Relaxed structures: Pb2TiSnO6

Biaxial strain was applied to Pb2TiSnO6 in the (100) plane. Positive strain is tensile. Indices refer to the conventional cell of the ordered crystal (Pmm2). On the tetragonal axes of the simpler crystal in which Ti and Sn aren't told apart, (100) is of the type {100}. The atoms and the rest of the lattice relaxed, so that the only stress is the imposed one.

Pb2TiSnO6 (Pmm2), -1% biaxial strain in the (100) plane, relaxed in PBEsol (VASP):
{"group": "Pmm2", "cell": {"a": 4.027, "b": 7.856, "c": 4.104}, "sites": [["O", "1a", 0, 0, 0.5053], ["O", "1b", 0, 0.5, 0.4976], ["O", "1c", 0.5, 0, 0.9634], ["O", "1d", 0.5, 0.5, 0.9906], ["O", "2h", 0.5, 0.2592, 0.5041], ["Pb", "2g", 0, 0.2574, 0.89], ["Sn", "1c", 0.5, 0, 0.4499], ["Ti", "1d", 0.5, 0.5, 0.4245]]}

Pb2TiSnO6 (Pmm2), +1% biaxial strain in the (100) plane, relaxed in PBEsol (VASP):
{"group": "Pmm2", "cell": {"a": 3.969, "b": 8.015, "c": 4.187}, "sites": [["O", "1a", 0, 0, 0.5145], ["O", "1b", 0, 0.5, 0.5056], ["O", "1c", 0.5, 0, 0.9634], ["O", "1d", 0.5, 0.5, 0], ["O", "2h", 0.5, 0.2589, 0.5038], ["Pb", "2g", 0, 0.2566, 0.8811], ["Sn", "1c", 0.5, 0, 0.4438], ["Ti", "1d", 0.5, 0.5, 0.4224]]}

Pb2TiSnO6 (Pmm2), +2% biaxial strain in the (100) plane, relaxed in PBEsol (VASP):
{"group": "Pmm2", "cell": {"a": 3.941, "b": 8.094, "c": 4.228}, "sites": [["O", "1a", 0, 0, 0.5197], ["O", "1b", 0, 0.5, 0.5094], ["O", "1c", 0.5, 0, 0.9637], ["O", "1d", 0.5, 0.5, 0.0047], ["O", "2h", 0.5, 0.2587, 0.5036], ["Pb", "2g", 0, 0.2562, 0.8767], ["Sn", "1c", 0.5, 0, 0.44], ["Ti", "1d", 0.5, 0.5, 0.4213]]}

Pb2TiSnO6 (Pmm2), +2% biaxial strain in the (100) plane, other dimensions held, relaxed in PBEsol (VASP):
{"group": "Pmm2", "cell": {"a": 3.998, "b": 8.094, "c": 4.228}, "sites": [["O", "1a", 0, 0, 0.5163], ["O", "1b", 0, 0.5, 0.5085], ["O", "1c", 0.5, 0, 0.9647], ["O", "1d", 0.5, 0.5, 0.0066], ["O", "2h", 0.5, 0.2588, 0.5059], ["Pb", "2g", 0, 0.2562, 0.8735], ["Sn", "1c", 0.5, 0, 0.4427], ["Ti", "1d", 0.5, 0.5, 0.4221]]}
